Relaxed structures: Pb6S4SeTe

One point defect at a time was put into Pb6S4SeTe: Te-on-S antisite (site 2 of 4); Pb vacancy (next to 3 S and 2 Te); Pb vacancy (next to 1 S, 2 Se and 2 Te). The perfect cell has 36 atoms. Its lattice was held, and the atoms relaxed.

Pb6S4SeTe (Cm), relaxed in r2SCAN+rVV10 (our DFT code):
{"group": "Cm", "cell": {"a": 14.794, "b": 4.215, "c": 12.802, "beta": 123.03}, "sites": [["Pb", "2a", 0.0501, 0.5, 0.6812], ["Pb", "2a", 0.1343, 0, 0.0095], ["Pb", "2a", 0.2179, 0, 0.3509], ["Pb", "2a", 0.3059, 0.5, 0.6787], ["Pb", "2a", 0.3571, 0.5, 0.9884], ["Pb", "2a", 0.4708, 0, 0.3466], ["S", "2a", 0.1233, 0, 0.4809], ["S", "2a", 0.1906, 0, 0.8387], ["S", "2a", 0.288, 0.5, 0.1425], ["S", "2a", 0.4556, 0, 0.8114], ["Se", "2a", 0.3729, 0.5, 0.5113], ["Te", "2a", 0.0334, 0.5, 0.1599]]}

Pb6S4SeTe (Cm), relaxed in rVV10 (our DFT code):
{"group": "Cm", "cell": {"a": 15.035, "b": 4.276, "c": 12.974, "beta": 123.07}, "sites": [["Pb", "2a", 0.0497, 0.5, 0.6809], ["Pb", "2a", 0.1335, 0, 0.008], ["Pb", "2a", 0.2163, 0, 0.3521], ["Pb", "2a", 0.3052, 0.5, 0.6771], ["Pb", "2a", 0.3559, 0.5, 0.9884], ["Pb", "2a", 0.4683, 0, 0.3434], ["S", "2a", 0.1229, 0, 0.4843], ["S", "2a", 0.1925, 0, 0.8377], ["S", "2a", 0.2895, 0.5, 0.1464], ["S", "2a", 0.4563, 0, 0.814], ["Se", "2a", 0.3749, 0.5, 0.5098], ["Te", "2a", 0.0351, 0.5, 0.1579]]}

Pb6S4SeTe (Cm), relaxed in LDA (CP2K):
{"group": "Cm", "cell": {"a": 14.431, "b": 4.142, "c": 12.42, "beta": 122.83}, "sites": [["Pb", "2a", 0.0505, 0.5, 0.6801], ["Pb", "2a", 0.1346, 0, 0.0086], ["Pb", "2a", 0.2181, 0, 0.3525], ["Pb", "2a", 0.3056, 0.5, 0.6804], ["Pb", "2a", 0.3582, 0.5, 0.9885], ["Pb", "2a", 0.4695, 0, 0.3467], ["S", "2a", 0.1222, 0, 0.4838], ["S", "2a", 0.1911, 0, 0.835], ["S", "2a", 0.2882, 0.5, 0.1443], ["S", "2a", 0.4558, 0, 0.8135], ["Se", "2a", 0.3727, 0.5, 0.5092], ["Te", "2a", 0.0334, 0.5, 0.1573]]}

A neutral Te-on-S antisite (site 2 of 4) in Pb6S4SeTe (Cm), 36-atom cell, relaxed in r2SCAN+rVV10 (our DFT code):
36
Lattice="7.3963 -6.3223 0.1118 7.3963 6.3223 0.1118 0.2564 -6.3223 10.7376" pbc="T T T"
Pb 2.011 0 0.171
Pb 9.405 -2.089 0.268
Pb 9.405 2.089 0.268
S 3.397 -2.131 1.778
S 10.793 -4.191 1.89
S 10.849 0 1.866
Te 6.805 0 1.998
S 6.732 -4.243 2.119
S 6.732 4.243 2.119
Pb 4.406 -4.228 3.475
Pb 7.964 -6.322 3.577
Pb 11.803 -2.094 3.587
Pb 4.264 0 3.564
Pb 8.088 -2.303 3.704
Pb 8.088 2.303 3.704
Se 5.784 -6.322 5.344
Se 5.782 -2.114 5.317
Se 13.178 -4.208 5.429
S 1.855 -2.11 5.636
S 9.251 -4.212 5.748
S 9.286 0 5.694
Pb 6.959 0 7.038
Pb 6.914 -8.43 7.1
Pb 3.171 -4.214 7.065
Pb 6.914 -4.214 7.1
Pb 10.567 -2.108 7.177
Pb 10.627 -6.322 7.281
Te 8.3 -10.543 9.14
Te 8.271 -6.322 9.103
Te 8.3 -2.101 9.14
S 4.356 -2.043 9.198
S 4.385 -6.322 9.267
S 11.752 -4.28 9.31
Pb 5.679 -8.457 10.671
Pb 5.679 -4.187 10.671
Pb 13.13 -6.322 10.785

A neutral Te-on-S antisite (site 2 of 4) in Pb6S4SeTe (Cm), 36-atom cell, relaxed in rVV10 (our DFT code):
36
Lattice="7.5167 -6.4139 0.118 7.5167 6.4139 0.118 0.2674 -6.4139 10.8773" pbc="T T T"
Pb 2.066 0 0.172
Pb 9.572 -2.121 0.28
Pb 9.572 2.121 0.28
S 3.419 -2.161 1.814
S 10.936 -4.253 1.932
S 10.995 0 1.906
Te 6.928 0 2.015
S 6.85 -4.304 2.119
S 6.85 4.304 2.119
Pb 4.485 -4.289 3.523
Pb 8.089 -6.414 3.643
Pb 12.002 -2.125 3.641
Pb 4.333 0 3.626
Pb 8.22 -2.331 3.776
Pb 8.22 2.331 3.776
Se 5.835 -6.414 5.431
Se 5.838 -2.147 5.406
Se 13.354 -4.267 5.524
S 1.92 -2.135 5.675
S 9.472 0 5.741
S 9.437 -4.279 5.793
Pb 7.106 0 7.121
Pb 7.064 -8.548 7.186
Pb 3.241 -4.273 7.192
Pb 7.064 -4.28 7.186
Pb 10.758 -2.141 7.31
Pb 10.818 -6.414 7.399
Te 8.387 -6.414 9.239
Te 8.399 -10.696 9.284
S 4.472 -6.414 9.343
S 4.443 -2.08 9.289
Te 8.399 -2.132 9.284
S 11.96 -4.334 9.407
Pb 5.776 -8.591 10.825
Pb 5.776 -4.237 10.825
Pb 13.358 -6.414 10.959

A neutral Te-on-S antisite (site 2 of 4) in Pb6S4SeTe (Cm), 36-atom cell, relaxed in LDA (CP2K):
36
Lattice="7.214 -6.2125 0.1344 7.214 6.2125 0.1344 0.2873 -6.2125 10.4429" pbc="T T T"
Pb 1.952 0 0.171
Pb 9.164 -2.056 0.285
Pb 9.164 2.056 0.285
S 3.29 -2.093 1.78
S 10.504 -4.119 1.914
S 10.556 0 1.892
Te 6.638 0 1.981
S 6.585 -4.167 2.058
S 6.585 4.167 2.058
Pb 4.297 -4.153 3.402
Pb 7.788 -6.212 3.49
Pb 11.511 -2.059 3.536
Pb 4.125 0 3.502
Pb 7.916 -2.264 3.61
Pb 7.916 2.264 3.61
Se 5.643 -6.212 5.237
Se 5.65 -2.083 5.214
Se 12.864 -4.13 5.349
S 1.864 -2.065 5.464
S 9.112 0 5.539
S 9.078 -4.147 5.598
Pb 6.77 -8.283 6.917
Pb 3.137 -4.14 6.875
Pb 6.77 -4.142 6.917
Pb 6.819 0 6.852
Pb 10.351 -2.073 7.01
Pb 10.404 -6.212 7.098
Te 8.113 -10.361 8.94
Te 8.093 -6.212 8.903
Te 8.113 -2.064 8.94
S 4.299 -2.013 8.944
S 4.324 -6.212 9.007
S 11.514 -4.199 9.079
Pb 5.567 -8.315 10.403
Pb 5.567 -4.11 10.403
Pb 12.834 -6.212 10.546

A neutral Pb vacancy (next to 3 S and 2 Te) in Pb6S4SeTe (Cm), 36-atom cell, relaxed in r2SCAN+rVV10 (our DFT code):
35
Lattice="7.3963 -6.3223 0.1118 7.3963 6.3223 0.1118 0.2564 -6.3223 10.7376" pbc="T T T"
Pb 2.057 0.074 0.17
Pb 9.453 2.034 0.281
S 3.162 -2.107 1.698
S 10.825 -4.244 1.9
S 10.825 0.029 1.9
S 6.62 -4.119 2.123
S 6.62 -0.096 2.123
S 6.679 4.215 2.134
Pb 7.989 -2.107 3.438
Pb 4.312 -4.29 3.478
Pb 11.708 -2.107 3.541
Pb 4.312 0.075 3.478
Pb 7.932 -6.3 3.564
Pb 7.932 2.085 3.564
Se 5.735 -6.257 5.296
Se 13.132 -4.281 5.407
S 1.799 -2.107 5.514
Se 5.948 -2.107 5.462
S 9.288 -4.31 5.805
S 9.288 0.095 5.805
Pb 6.849 -8.43 6.969
Pb 6.956 -4.193 7.135
Pb 3.221 -4.093 7.087
Pb 10.596 -2.107 7.111
Pb 6.956 -0.022 7.135
Pb 10.617 -6.444 7.199
S 4.66 -2.107 9.072
Te 8.421 -2.107 9.116
S 4.367 -6.236 9.223
S 11.764 -4.301 9.335
Te 8.526 -9.833 9.398
Te 8.526 -7.027 9.398
Pb 5.667 -4.11 10.648
Pb 5.628 -8.43 10.771
Pb 13.064 -6.427 10.759

A neutral Pb vacancy (next to 3 S and 2 Te) in Pb6S4SeTe (Cm), 36-atom cell, relaxed in rVV10 (our DFT code):
35
Lattice="7.5167 -6.4139 0.118 7.5167 6.4139 0.118 0.2674 -6.4139 10.8773" pbc="T T T"
Pb 2.099 0.078 0.161
Pb 9.616 2.06 0.279
S 3.21 -2.138 1.76
S 10.954 -4.299 1.951
S 10.954 0.023 1.951
S 6.75 -4.2 2.122
S 6.75 -0.076 2.122
S 6.789 4.276 2.141
Pb 4.396 -4.342 3.521
Pb 8.139 -2.138 3.473
Pb 4.396 0.066 3.521
Pb 8.065 -6.392 3.628
Pb 11.9 -2.138 3.601
Pb 8.065 2.116 3.628
Se 5.806 -6.359 5.398
Se 13.322 -4.33 5.516
Se 6.019 -2.138 5.515
S 1.878 -2.138 5.568
S 9.455 -4.363 5.848
S 9.455 0.087 5.848
Pb 7.009 -8.552 7.064
Pb 7.085 -4.259 7.217
Pb 3.284 -4.169 7.193
Pb 10.773 -2.138 7.24
Pb 7.085 -0.017 7.217
Pb 10.801 -6.521 7.311
S 4.73 -2.138 9.155
S 4.467 -6.341 9.322
Te 8.52 -2.138 9.268
S 11.983 -4.348 9.44
Te 8.662 -9.99 9.556
Te 8.662 -7.114 9.556
Pb 5.741 -4.16 10.813
Pb 5.737 -8.552 10.927
Pb 13.258 -6.53 10.931

A neutral Pb vacancy (next to 3 S and 2 Te) in Pb6S4SeTe (Cm), 36-atom cell, relaxed in LDA (CP2K):
35
Lattice="7.214 -6.2125 0.1344 7.214 6.2125 0.1344 0.2873 -6.2125 10.4429" pbc="T T T"
Pb 1.986 0.083 0.154
Pb 9.2 1.988 0.289
S 3.069 -2.071 1.717
S 10.55 -4.169 1.905
S 10.55 0.027 1.905
S 6.485 -4.048 2.068
S 6.485 -0.094 2.068
S 6.532 4.142 2.069
Pb 4.21 -4.206 3.401
Pb 7.816 -2.071 3.399
Pb 4.21 0.064 3.401
Pb 7.767 -6.19 3.478
Pb 11.427 -2.071 3.506
Pb 7.767 2.049 3.478
Se 5.608 -6.153 5.193
Se 12.822 -4.201 5.327
S 1.794 -2.071 5.35
Se 5.795 -2.071 5.353
S 9.093 -4.226 5.639
S 9.093 0.084 5.639
Pb 6.706 -8.283 6.819
Pb 3.155 -4.036 6.877
Pb 10.384 -2.071 6.94
Pb 10.369 -6.318 7.012
Pb 6.803 -4.139 6.973
Pb 6.803 -0.003 6.973
S 4.567 -2.071 8.843
Te 8.244 -2.071 8.912
S 4.313 -6.134 8.971
S 11.527 -4.22 9.105
Te 8.329 -9.722 9.189
Te 8.329 -6.845 9.189
Pb 5.577 -4.047 10.376
Pb 5.508 -8.283 10.49
Pb 12.791 -6.307 10.51

A neutral Pb vacancy (next to 1 S, 2 Se and 2 Te) in Pb6S4SeTe (Cm), 36-atom cell, relaxed in r2SCAN+rVV10 (our DFT code):
35
Lattice="7.3963 -6.3223 0.1118 7.3963 6.3223 0.1118 0.2564 -6.3223 10.7376" pbc="T T T"
Pb 5.598 -2.015 0.124
Pb 5.598 2.015 0.124
Pb 9.369 -2.125 0.291
Pb 2.145 0 0.311
Pb 9.369 2.125 0.291
Pb 12.903 0 0.401
S 3.418 -2.208 1.732
S 10.481 0 1.672
S 10.814 -4.114 1.843
S 6.639 -4.4 2.044
S 6.546 0 1.961
S 6.639 4.4 2.044
Pb 7.985 -6.322 3.615
Pb 4.456 -4.133 3.598
Pb 4.409 0 3.609
Pb 11.853 -2.189 3.71
Pb 8.182 -1.968 3.888
Pb 8.182 1.968 3.888
Se 5.704 -2.088 5.259
Se 13.1 -4.234 5.371
S 9.381 0 5.354
Se 5.868 -6.322 5.475
S 1.855 -2.306 5.559
S 9.251 -4.016 5.671
Pb 6.986 -8.522 7.07
Pb 3.239 -4.224 7.13
Pb 6.986 -4.123 7.07
Pb 10.636 -2.098 7.242
Pb 10.938 -6.322 7.517
Te 0.674 -4.922 8.666
Te 8.071 -1.401 8.777
Te 8.266 -6.322 8.977
S 4.167 -2.236 9.075
S 11.564 -4.086 9.187
S 4.47 -6.322 9.379

A neutral Pb vacancy (next to 1 S, 2 Se and 2 Te) in Pb6S4SeTe (Cm), 36-atom cell, relaxed in rVV10 (our DFT code):
35
Lattice="7.5167 -6.4139 0.118 7.5167 6.4139 0.118 0.2674 -6.4139 10.8773" pbc="T T T"
Pb 5.679 -2.069 0.133
Pb 5.679 2.069 0.133
Pb 9.526 -2.161 0.313
Pb 2.168 0 0.272
Pb 9.526 2.161 0.313
Pb 13.102 0 0.42
S 10.648 0 1.748
S 3.444 -2.21 1.762
S 10.961 -4.204 1.88
S 6.678 0 1.99
S 6.776 -4.427 2.051
S 6.776 4.427 2.051
Pb 4.537 -4.19 3.643
Pb 4.479 0 3.643
Pb 8.139 -6.414 3.696
Pb 12.053 -2.223 3.761
Pb 8.291 -1.991 3.959
Pb 8.291 1.991 3.959
Se 5.769 -2.107 5.385
S 9.609 0 5.433
Se 5.918 -6.414 5.546
Se 13.285 -4.307 5.503
S 1.914 -2.298 5.58
S 9.431 -4.116 5.698
Pb 7.144 -8.639 7.152
Pb 7.144 -4.188 7.152
Pb 3.308 -4.306 7.26
Pb 10.825 -2.108 7.378
Pb 11.127 -6.414 7.603
Te 0.636 -4.978 8.761
Te 8.153 -1.436 8.879
Te 8.394 -6.414 9.122
S 4.273 -2.261 9.213
S 11.789 -4.153 9.331
S 4.532 -6.414 9.417

A neutral Pb vacancy (next to 1 S, 2 Se and 2 Te) in Pb6S4SeTe (Cm), 36-atom cell, relaxed in LDA (CP2K):
35
Lattice="7.214 -6.2125 0.1344 7.214 6.2125 0.1344 0.2873 -6.2125 10.4429" pbc="T T T"
Pb 5.479 -2.016 0.143
Pb 5.479 2.016 0.143
Pb 9.12 -2.104 0.334
Pb 2.068 0 0.277
Pb 9.12 2.104 0.334
Pb 12.567 0 0.468
S 3.314 -2.151 1.688
S 10.186 0 1.706
S 10.528 -4.061 1.822
S 6.411 0 1.903
S 6.485 -4.297 1.988
S 6.485 4.297 1.988
Pb 4.298 0 3.51
Pb 7.845 -6.212 3.576
Pb 4.356 -4.051 3.552
Pb 11.57 -2.162 3.686
Pb 8.015 -1.927 3.807
Pb 8.015 1.927 3.807
Se 5.571 -2.034 5.16
S 9.19 0 5.246
Se 5.69 -6.212 5.329
Se 12.785 -4.179 5.295
S 1.863 -2.218 5.348
S 9.077 -3.995 5.483
Pb 6.875 -8.364 6.888
Pb 6.875 -4.061 6.888
Pb 3.22 -4.16 7.026
Pb 10.434 -2.052 7.161
Pb 10.677 -6.212 7.299
Te 0.632 -4.778 8.429
Te 7.846 -1.434 8.563
Te 8.07 -6.212 8.763
S 4.115 -2.186 8.837
S 4.38 -6.212 9.042
S 11.329 -4.026 8.971
